SmTiVFe10 (Imm2)

The starting structure is Materials Project mp-1219051.

VASP relaxed the atoms and the lattice in PBE, with PBE PAW potentials (Ti_pv, V_pv, Fe_pv, Sm_3), a 520 eV cutoff, Gaussian smearing of 0.1 eV and 6×6×6 k-points along the computed cell's own vectors. The spins are collinear and spin–orbit coupling is left out, so no moment has an orbital part. An atom's moment is the part within a sphere round it, so the atoms' moments needn't add up to the cell's. In a test, such moments on V to Ni lay typically 0.2 to 0.4 μB from measured ordered moments. In a test, a search of spin orders like the one below ended with antiparallel spins for three in four known antiferromagnets, and with parallel ones for seven in eight ferromagnets.

Computing times, on virtual CPUs of a shared Intel Xeon server
Method | k-points | Work | Runs | Total CPU time
PBE (VASP) | 6×6×6 | 1 cell of 13 atoms, relaxed | 7 | 33 h
A total includes any relaxation, mostly from another method's geometry, and further runs for band edges, spin states, other properties or references, whose cells and meshes can differ.

The 4f electrons of Sm are frozen in the core, as in Sm³⁺, so no computed moment includes theirs. By Hund's rules the free ion has 0.71 μB, from spin and orbit together, and a crystal's field can lower that. The PBE formation energy is against the pure elements, each relaxed by the same method, and has no fitted corrections. In a test on known compounds, such values lay typically 0.05 eV per atom from measured enthalpies, and over 0.18 in one case of ten. It doesn't show whether the crystal is stable against other compounds.

The crystal is orthorhombic (Imm2). Its 13-atom cell in extended XYZ format, in Å:
13
Lattice="-2.3446 4.2641 4.3063 2.3446 -4.2641 4.3063 2.3446 4.2641 -4.3063" pbc="T T T"
Ti 0 0 3.091
V 0 0 5.592
Fe 0 4.264 2.31
Fe 2.345 0 1.956
Fe 2.345 1.934 0.004
Fe 0 2.33 4.311
Fe 1.17 -2.118 6.456
Fe 1.175 2.146 2.15
Fe 1.17 2.118 6.456
Fe 1.175 6.382 2.15
Fe 2.345 1.203 4.295
Fe 2.345 -1.203 4.295
Sm 0 0 8.608

Spin moments in μB, without the 4f electrons of Sm, in the same order of atoms:
PBE: −0.79 −1.44 2.01 2.03 2.12 2.12 1.71 1.71 1.71 1.71 2.43 2.43 −0.25

Property | Method and value
Net spin moment of the 13-atom cell, without the 4f electrons of Sm | PBE gives 16.62 μB
Formation energy | PBE gives −0.070 eV/atom
Volume | PBE gives 13.25 Å³ per atom

In PBE the state given has antiparallel spins that don't cancel, and no gap or one of under 0.1 eV. Its spins started with sizes of 2.5 μB on V and 3 μB on Fe. The crystal was first relaxed from a start with parallel spins, and two other patterns of signs were then tried at that geometry. The first state is the one given. The nearest other had antiparallel spins that cancel, and lay 40 meV per atom of Fe or V above it. An order that wasn't tried may lie lower. The relaxation kept the symmetry of the atoms and their starting spins. Any distortions of under 0.02 Å were then averaged out.